Relaxed structures: Zr3MoN4

In Zr3MoN4, every Mo atom was replaced by Nb, Ru or W. Each began in the structure of Zr3MoN4, and the atoms and the lattice relaxed within its symmetry.

Zr3MoN4 (P-6m2), relaxed in r2SCAN (VASP):
{"group": "P-6m2", "cell": {"a": 3.1, "c": 11.067}, "sites": [["Mo", "1a", 0, 0, 0], ["N", "2i", "2/3", "1/3", 0.1151], ["N", "2i", "2/3", "1/3", 0.3749], ["Zr", "1b", 0, 0, 0.5], ["Zr", "2h", "1/3", "2/3", 0.2509]]}

Zr3NbN4 (P-6m2), relaxed in r2SCAN (VASP):
{"group": "P-6m2", "cell": {"a": 3.127, "c": 11.032}, "sites": [["N", "2i", "2/3", "1/3", 0.1191], ["N", "2i", "2/3", "1/3", 0.3744], ["Nb", "1a", 0, 0, 0], ["Zr", "1b", 0, 0, 0.5], ["Zr", "2h", "1/3", "2/3", 0.2506]]}

Zr3NbN4 (P-6m2), relaxed in PBE (Quantum ESPRESSO):
{"group": "P-6m2", "cell": {"a": 3.134, "c": 11.035}, "sites": [["N", "2i", "2/3", "1/3", 0.1189], ["N", "2i", "2/3", "1/3", 0.3742], ["Nb", "1a", 0, 0, 0], ["Zr", "1b", 0, 0, 0.5], ["Zr", "2h", "1/3", "2/3", 0.2505]]}

Zr3RuN4 (P-6m2), unstable to distortion according to a learned potential, relaxed in PBE (Quantum ESPRESSO):
{"group": "P-6m2", "cell": {"a": 3.166, "c": 10.722}, "sites": [["N", "2i", "2/3", "1/3", 0.1198], ["N", "2i", "2/3", "1/3", 0.3723], ["Ru", "1a", 0, 0, 0], ["Zr", "1b", 0, 0, 0.5], ["Zr", "2h", "1/3", "2/3", 0.2406]]}

Zr3WN4 (P-6m2), relaxed in PBE (Quantum ESPRESSO):
{"group": "P-6m2", "cell": {"a": 3.086, "c": 11.234}, "sites": [["N", "2i", "2/3", "1/3", 0.1117], ["N", "2i", "2/3", "1/3", 0.3746], ["W", "1a", 0, 0, 0], ["Zr", "1b", 0, 0, 0.5], ["Zr", "2h", "1/3", "2/3", 0.2539]]}
